Relaxed structures: MgZnSi2O6

One point defect at a time was put into MgZnSi2O6: O vacancy (next to 1 Mg and 2 Si); F interstitial. The perfect cell has 40 atoms. Its lattice was held, and the atoms relaxed.

A neutral O vacancy (next to 1 Mg and 2 Si) in MgZnSi2O6 (R3), 40-atom cell, relaxed in PBEsol (VASP):
39
Lattice="0 5.4901 4.5649 -4.7546 -2.745 4.5649 4.7546 -2.745 4.5649" pbc="T T T"
Si 0.002 -0.015 2.19
O -0.613 -1.337 3.282
O 1.461 0.134 3.261
O -0.844 1.189 3.262
Mg -2.381 -1.368 4.209
Mg 2.389 -1.376 4.201
Mg 0 2.746 4.216
Zn 0.005 -0.012 5.042
O -1.511 -2.531 5.826
O 3.247 -2.537 5.829
O 0.948 -1.551 5.823
O -3.811 -1.538 5.832
O -1.796 -0.039 5.843
O 2.953 -0.049 5.822
O 0.865 1.573 5.826
O -1.446 2.574 5.82
O 0.561 4.057 5.843
Si 2.38 1.366 6.747
Si 0.004 -2.746 6.753
Si -2.365 1.386 6.758
Si -2.377 -1.376 6.964
Si 2.381 -1.377 6.961
Si -0.042 2.686 7.004
O -0.602 -4.079 7.814
O 1.458 -2.613 7.822
O -0.841 -1.543 7.822
O -2.965 0.05 7.841
O 1.76 0.039 7.816
O 3.843 1.505 7.81
O 1.541 2.549 7.833
O -3.207 2.568 7.833
Mg -0.062 0.113 8.685
Zn 0.01 -2.715 9.614
Zn -2.4 1.376 9.615
Zn 2.371 1.377 9.6
O 0.879 -1.149 10.399
O -1.436 -0.171 10.378
O 0.561 1.331 10.372
Si 0.003 -0.005 11.505

A neutral F interstitial in MgZnSi2O6 (R3), 40-atom cell, spin-polarized, relaxed in PBEsol (VASP):
41
Lattice="0 5.4901 4.5649 -4.7546 -2.745 4.5649 4.7546 -2.745 4.5649" pbc="T T T"
Si 0.024 0.029 2.192
O -0.87 1.179 3.225
O -0.585 -1.287 3.263
O 1.468 0.203 3.267
Mg 2.383 -1.382 4.12
Mg -2.33 -1.277 4.226
Mg 0.005 2.727 4.195
Zn 0.022 0.004 5.036
O 0.936 -1.599 5.699
O 0.879 1.627 5.73
O -1.532 -2.491 5.807
O 3.276 -2.519 5.781
O -3.809 -1.482 5.833
O 2.92 -0.059 5.758
O -1.79 -0.007 5.836
O -1.337 2.56 5.815
O 0.651 4.102 5.895
Si -0.018 -2.671 6.712
Si 2.251 1.322 6.711
Si -2.304 1.434 6.76
Si 2.372 -1.406 6.867
Si -2.383 -1.315 6.964
Si 0.009 2.789 6.974
O 1.441 -0.109 7.56
O -2.971 2.83 7.61
O 1.457 -2.61 7.746
O -0.584 -3.968 7.77
O -0.857 -1.501 7.805
O -0.889 1.524 7.845
O 1.497 2.557 7.788
O -2.957 0.133 7.86
O 3.13 0.824 8.069
Mg -0.041 0.005 8.794
Zn -0.014 -2.706 9.606
Zn -2.319 1.335 9.676
Zn 2.378 1.376 9.773
O 0.525 1.373 10.291
O 0.897 -1.135 10.426
O -1.366 -0.24 10.593
Si 0.172 0.158 11.502
F -0.113 -0.703 12.899
